Relaxed structures: Mg2TiIr5B2

In Mg2TiIr5B2, one Ir atom in 20 (4-fold site) was replaced by Cu, Ag or Pt. All runs used one cell of 40 atoms, in which the atoms and the lattice relaxed.

Mg2TiIr5B2 (P4/mbm), relaxed in r2SCAN:
{"group": "P4/mbm", "cell": {"a": 9.461, "c": 2.945}, "sites": [["B", "4g", 0.1236, 0.3764, 0], ["Ir", "2c", 0, 0.5, 0.5], ["Ir", "8j", 0.0713, 0.2163, 0.5], ["Mg", "4g", 0.177, 0.677, 0], ["Ti", "2a", 0, 0, 0]]}

Mg2TiIr5B2 (P4/mbm), relaxed in PBEsol:
{"group": "P4/mbm", "cell": {"a": 9.429, "c": 2.934}, "sites": [["B", "4g", 0.1239, 0.3761, 0], ["Ir", "2c", 0, 0.5, 0.5], ["Ir", "8j", 0.0708, 0.2158, 0.5], ["Mg", "4g", 0.1769, 0.6769, 0], ["Ti", "2a", 0, 0, 0]]}

Mg2TiIr5B2 (P4/mbm), relaxed in HSE06:
{"group": "P4/mbm", "cell": {"a": 9.437, "c": 2.93}, "sites": [["B", "4g", 0.1234, 0.3766, 0], ["Ir", "2c", 0, 0.5, 0.5], ["Ir", "8j", 0.0714, 0.2162, 0.5], ["Mg", "4g", 0.1768, 0.6768, 0], ["Ti", "2a", 0, 0, 0]]}

Cu substituting for Ir (4-fold site) in Mg2TiIr5B2 (P4/mbm), 1 in 20, relaxed in r2SCAN:
{"group": "Cmmm", "cell": {"a": 13.294, "b": 13.373, "c": 5.912}, "sites": [["B", "8n", 0, 0.1228, 0.2505], ["B", "8o", 0.1235, 0.5, 0.2526], ["Cu", "2b", 0, 0.5, 0], ["Ir", "2a", 0, 0, 0], ["Ir", "2c", 0, 0.5, 0.5], ["Ir", "2d", 0, 0, 0.5], ["Ir", "8p", 0.1064, 0.178, 0], ["Ir", "8p", 0.1701, 0.3941, 0], ["Ir", "8q", 0.1066, 0.1771, 0.5], ["Ir", "8q", 0.1757, 0.393, 0.5], ["Mg", "8n", 0, 0.3228, 0.2523], ["Mg", "8o", 0.1785, 0, 0.2503], ["Ti", "8m", 0.25, 0.25, 0.2498]]}

Cu substituting for Ir (4-fold site) in Mg2TiIr5B2 (P4/mbm), 1 in 20, relaxed in PBEsol:
{"group": "Cmmm", "cell": {"a": 13.251, "b": 13.32, "c": 5.89}, "sites": [["B", "8n", 0, 0.1232, 0.2504], ["B", "8o", 0.1231, 0.5, 0.252], ["Cu", "2b", 0, 0.5, 0], ["Ir", "2a", 0, 0, 0], ["Ir", "2c", 0, 0.5, 0.5], ["Ir", "2d", 0, 0, 0.5], ["Ir", "8p", 0.1068, 0.1782, 0], ["Ir", "8p", 0.1707, 0.3938, 0], ["Ir", "8q", 0.107, 0.1773, 0.5], ["Ir", "8q", 0.1759, 0.3928, 0.5], ["Mg", "8n", 0, 0.3233, 0.252], ["Mg", "8o", 0.1783, 0, 0.2501], ["Ti", "8m", 0.25, 0.25, 0.2498]]}

Cu substituting for Ir (4-fold site) in Mg2TiIr5B2 (P4/mbm), 1 in 20, relaxed in HSE06:
{"group": "Cmmm", "cell": {"a": 13.283, "b": 13.351, "c": 5.873}, "sites": [["B", "8n", 0, 0.1223, 0.2507], ["B", "8o", 0.1269, 0.5, 0.2545], ["Cu", "2b", 0, 0.5, 0], ["Ir", "2a", 0, 0, 0], ["Ir", "2c", 0, 0.5, 0.5], ["Ir", "2d", 0, 0, 0.5], ["Ir", "8p", 0.1063, 0.1781, 0], ["Ir", "8p", 0.1697, 0.3939, 0], ["Ir", "8q", 0.1066, 0.1773, 0.5], ["Ir", "8q", 0.175, 0.3926, 0.5], ["Mg", "8n", 0, 0.322, 0.2531], ["Mg", "8o", 0.1777, 0, 0.2506], ["Ti", "8m", 0.25, 0.25, 0.2496]]}

Ag substituting for Ir (4-fold site) in Mg2TiIr5B2 (P4/mbm), 1 in 20, relaxed in r2SCAN:
{"group": "Cmmm", "cell": {"a": 13.383, "b": 13.414, "c": 5.915}, "sites": [["Ag", "2b", 0, 0.5, 0], ["B", "8n", 0, 0.1228, 0.2503], ["B", "8o", 0.1317, 0.5, 0.2579], ["Ir", "2a", 0, 0, 0], ["Ir", "2c", 0, 0.5, 0.5], ["Ir", "2d", 0, 0, 0.5], ["Ir", "8p", 0.1061, 0.178, 0], ["Ir", "8p", 0.1739, 0.3935, 0], ["Ir", "8q", 0.1065, 0.1771, 0.5], ["Ir", "8q", 0.1761, 0.3923, 0.5], ["Mg", "8n", 0, 0.3203, 0.2547], ["Mg", "8o", 0.176, 0, 0.2503], ["Ti", "8m", 0.25, 0.25, 0.2495]]}

Ag substituting for Ir (4-fold site) in Mg2TiIr5B2 (P4/mbm), 1 in 20, relaxed in PBEsol:
{"group": "Cmmm", "cell": {"a": 13.332, "b": 13.365, "c": 5.892}, "sites": [["Ag", "2b", 0, 0.5, 0], ["B", "8n", 0, 0.1231, 0.2503], ["B", "8o", 0.131, 0.5, 0.2574], ["Ir", "2a", 0, 0, 0], ["Ir", "2c", 0, 0.5, 0.5], ["Ir", "2d", 0, 0, 0.5], ["Ir", "8p", 0.1065, 0.1781, 0], ["Ir", "8p", 0.1743, 0.3932, 0], ["Ir", "8q", 0.1068, 0.1772, 0.5], ["Ir", "8q", 0.1764, 0.3919, 0.5], ["Mg", "8n", 0, 0.3208, 0.2544], ["Mg", "8o", 0.1762, 0, 0.2502], ["Ti", "8m", 0.25, 0.25, 0.2496]]}

Ag substituting for Ir (4-fold site) in Mg2TiIr5B2 (P4/mbm), 1 in 20, relaxed in HSE06:
{"group": "Cmmm", "cell": {"a": 13.352, "b": 13.379, "c": 5.886}, "sites": [["Ag", "2b", 0, 0.5, 0], ["B", "8n", 0, 0.1225, 0.2504], ["B", "8o", 0.1323, 0.5, 0.2581], ["Ir", "2a", 0, 0, 0], ["Ir", "2c", 0, 0.5, 0.5], ["Ir", "2d", 0, 0, 0.5], ["Ir", "8p", 0.106, 0.178, 0], ["Ir", "8p", 0.1741, 0.3934, 0], ["Ir", "8q", 0.1064, 0.1772, 0.5], ["Ir", "8q", 0.1761, 0.3923, 0.5], ["Mg", "8n", 0, 0.3203, 0.255], ["Mg", "8o", 0.1757, 0, 0.2505], ["Ti", "8m", 0.25, 0.25, 0.2496]]}

Pt substituting for Ir (4-fold site) in Mg2TiIr5B2 (P4/mbm), 1 in 20, relaxed in r2SCAN:
{"group": "Cmmm", "cell": {"a": 13.365, "b": 13.415, "c": 5.895}, "sites": [["B", "8n", 0, 0.1231, 0.2501], ["B", "8o", 0.1272, 0.5, 0.2531], ["Ir", "2a", 0, 0, 0], ["Ir", "2c", 0, 0.5, 0.5], ["Ir", "2d", 0, 0, 0.5], ["Ir", "8p", 0.1063, 0.1775, 0], ["Ir", "8p", 0.1762, 0.3935, 0], ["Ir", "8q", 0.1064, 0.1772, 0.5], ["Ir", "8q", 0.1769, 0.3932, 0.5], ["Mg", "8n", 0, 0.3215, 0.2521], ["Mg", "8o", 0.1766, 0, 0.2502], ["Pt", "2b", 0, 0.5, 0], ["Ti", "8m", 0.25, 0.25, 0.2501]]}

Pt substituting for Ir (4-fold site) in Mg2TiIr5B2 (P4/mbm), 1 in 20, relaxed in PBEsol:
{"group": "Cmmm", "cell": {"a": 13.317, "b": 13.367, "c": 5.874}, "sites": [["B", "8n", 0, 0.1234, 0.2501], ["B", "8o", 0.127, 0.5, 0.2529], ["Ir", "2a", 0, 0, 0], ["Ir", "2c", 0, 0.5, 0.5], ["Ir", "2d", 0, 0, 0.5], ["Ir", "8p", 0.1067, 0.1776, 0], ["Ir", "8p", 0.1764, 0.3931, 0], ["Ir", "8q", 0.1068, 0.1773, 0.5], ["Ir", "8q", 0.1771, 0.3929, 0.5], ["Mg", "8n", 0, 0.3219, 0.252], ["Mg", "8o", 0.1766, 0, 0.2501], ["Pt", "2b", 0, 0.5, 0], ["Ti", "8m", 0.25, 0.25, 0.2501]]}

Pt substituting for Ir (4-fold site) in Mg2TiIr5B2 (P4/mbm), 1 in 20, relaxed in HSE06:
{"group": "Cmmm", "cell": {"a": 13.328, "b": 13.381, "c": 5.865}, "sites": [["B", "8n", 0, 0.1227, 0.2502], ["B", "8o", 0.1274, 0.5, 0.2533], ["Ir", "2a", 0, 0, 0], ["Ir", "2c", 0, 0.5, 0.5], ["Ir", "2d", 0, 0, 0.5], ["Ir", "8p", 0.1062, 0.1775, 0], ["Ir", "8p", 0.1762, 0.3935, 0], ["Ir", "8q", 0.1063, 0.1773, 0.5], ["Ir", "8q", 0.1769, 0.3933, 0.5], ["Mg", "8n", 0, 0.3215, 0.2523], ["Mg", "8o", 0.1765, 0, 0.2502], ["Pt", "2b", 0, 0.5, 0], ["Ti", "8m", 0.25, 0.25, 0.2501]]}
